Ag2AuSn2 (P3m1)

Ag2AuSn2 was modelled from Pd2AuSn2 (P3m1) by replacing Pd by Ag.

How was it computed?
The geometry is from r2SCAN (500 eV cutoff) under symmetry constraints. Values from PBEsol follow a separate relaxation.

Computing times, on virtual CPUs of a shared Intel Xeon server
Method | k-points | One run
r2SCAN | 10×10×7 | 1.9 min on 1 CPU
PBEsol | 10×10×7 | 63 s on 1 CPU
r2SCAN+SOC | 10×10×7 | 2.6 min on 2 CPUs
HSE06 | 8×8×6 | 1.8 min on 6 CPUs
One run is the wall time to compute the 5-atom cell from scratch, at fixed geometry with those k-points, plus any analysis of its bands, orbitals and charges, which differs between methods.

A machine-learned potential finds that this structure, once disturbed, distorts and gains at least 9 meV per atom. The plasma energy is the unscreened one, from the bands' slopes on the Fermi surface, which was sampled on a fine grid of its own, and not on the k-mesh. It is not the plasmon's energy, which is shifted by transitions between bands. Among metals that have been measured, Drude fits to optical data mostly come within 10% of such values for simple and noble metals. They are up to about 40% lower for transition metals and their compounds, and lower still for strongly correlated ones. The mean over directions is a root mean square. Spin-orbit coupling can matter with Au: in tests on metals with 5d elements, it lowered the plasma energy by 5% typically and 17% at most. The product ρλ of resistivity and mean free path follows from the Fermi surface alone, which was sampled on a fine grid of its own, and not on the k-mesh. It assumes one mean free path λ for all electrons, and gives neither ρ nor λ by itself. The smaller it is, the less resistivity a thin film's or wire's surfaces add. As a guide to real films it is rough: among metals that have been measured, fits to resistivity against thickness match it for some, and are larger for most, at times tenfold. The mean over directions is a harmonic one, and can be far from the value in any one direction: here the values in the basal plane and along c differ by a factor of up to 1.7. Spin-orbit coupling can matter with Au: in tests on W and Pt, it raised ρλ by 10 to 25%.

Where are the atoms?
The crystal is trigonal (P3m1). Its primitive cell in JSON:
{"lattice_angstrom": [[4.6109, 0.0, 0.0], [-2.3055, 3.9932, 0.0], [0.0, 0.0, 6.0098]], "species": ["Ag", "Ag", "Sn", "Sn", "Au"], "fractional": [[0.0, 0.0, 0.0022], [0.3333, 0.6667, 0.1643], [0.3333, 0.6667, 0.7027], [0.6667, 0.3333, 0.3167], [0.0, 0.0, 0.5251]]}

What is known of its stability?
At 0 K, PBEsol finds almost no stiffness against one strain. In r2SCAN it is unstable against its elements.

What does the calculation predict?
Property | Method and value
Formation energy (eV/atom) | r2SCAN gives 0.063, PBEsol gives −0.012
Volume per atom (Å³) | r2SCAN gives 22.13, PBEsol gives 21.42
Drude plasma energy (mean over directions), in eV | r2SCAN gives 6.20, PBEsol gives 6.29
Resistivity times mean free path, ρλ (mean over directions), in 10⁻¹⁶ Ω m² | r2SCAN gives 13.8, PBEsol gives 12.8

It has no band gap in r2SCAN. It has none in HSE06 either.